Relaxed structures: SiGe

In SiGe, every Ge atom was replaced by C or Sn. Each began in the structure of SiGe, and the atoms and the lattice relaxed within its symmetry.

SiGe (P-4m2), relaxed in optPBE-vdW (VASP):
{"group": "P-4m2", "cell": {"a": 3.97, "c": 11.239}, "sites": [["Ge", "1a", 0, 0, 0], ["Ge", "1d", 0, 0, 0.5], ["Ge", "2g", 0, 0.5, 0.3692], ["Si", "2f", 0.5, 0.5, 0.2442], ["Si", "2g", 0, 0.5, 0.8747]]}

SiC (P-4m2), relaxed in optPBE-vdW (VASP):
{"group": "P-4m2", "cell": {"a": 2.952, "c": 9.954}, "sites": [["C", "1a", 0, 0, 0], ["C", "1d", 0, 0, 0.5], ["C", "2g", 0, 0.5, 0.411], ["Si", "2f", 0.5, 0.5, 0.2943], ["Si", "2g", 0, 0.5, 0.8853]]}

SiSn (P-4m2), relaxed in optPBE-vdW (VASP):
{"group": "P-4m2", "cell": {"a": 4.27, "c": 12.299}, "sites": [["Si", "2f", 0.5, 0.5, 0.2279], ["Si", "2g", 0, 0.5, 0.8746], ["Sn", "1a", 0, 0, 0], ["Sn", "1d", 0, 0, 0.5], ["Sn", "2g", 0, 0.5, 0.3529]]}
